Tetragonal GaAl4P2As3 from first principles

The starting structure is that of AlAs (F-43m), with 2/5 of the As replaced by P and 1/5 of the Al replaced by Ga in one ordered arrangement.

We optimised the atoms and lattice with plane-wave HSE06 in VASP, keeping the symmetry. For comparison we relaxed it with r2SCAN (VASP) and the machine-learned potential MACE-MPA-0.

Computing times, on virtual CPUs of a shared Intel Xeon server
Method | k-points | One run
HSE06 (VASP) | 3×3×3 | 4.9 min on 2 CPUs
r2SCAN (VASP) | 6×6×6 | 3.4 min on 1 CPU
r2SCAN+D3(BJ) (VASP) | 6×6×6 | 2.9 min on 2 CPUs
DSH (VASP) | 4×4×4 | 4.9 min on 12 CPUs
MACE-MPA-0 | n/a | under 1 s on 1 CPU
One run is the wall time to compute the 10-atom cell from scratch, at fixed geometry with those k-points, plus any analysis of its bands, orbitals and charges, which differs between methods. One run of DSH (VASP) leaves out the run for its permittivity. Semilocal runs correct the energies, forces and stresses of HSE06 (VASP) for a coarse k-mesh, and a single run's time leaves them out.

The formation energy's elemental references include orthorhombic P. The HSE06 k-mesh is coarse, which can put its gap about 0.1 eV off.

The crystal is tetragonal (I-4m2). Its primitive cell in fractional coordinates:
a, b, c = 3.952, 3.952, 14.249 Å; α, β, γ = 97.97°, 82.03°, 90°
Al 0.6986 0.3014 0.6029
Al 0.0958 0.9042 0.8084
Al 0.9042 0.0958 0.1916
Al 0.3014 0.6986 0.3971
P 0.5481 0.9519 0.9038
P 0.9519 0.5481 0.0962
Ga 0.5 0.5 0
As 0.1472 0.3528 0.7057
As 0.3528 0.1472 0.2943
As 0.75 0.75 0.5

At 0 K, PBEsol in the program VASP finds no imaginary vibration at the zone centre.

Method | Band gap (eV) | Formation energy (eV/atom) | Volume per atom (Å³) | Bulk modulus (GPa)
HSE06 | 2.17 | −0.625 | 21.82 | 79
r2SCAN | 1.82 | −0.624 | 21.84 | 82
MACE-MPA-0 | n/a | −0.499 | 22.32 | 86

In HSE06 the gap is indirect; the valence edge is mainly As p and P p. SG4 typically makes a semiconductor's gap 1.2 eV too narrow. SG4 in the program VASP disagrees on the band gap, giving 1.26 eV.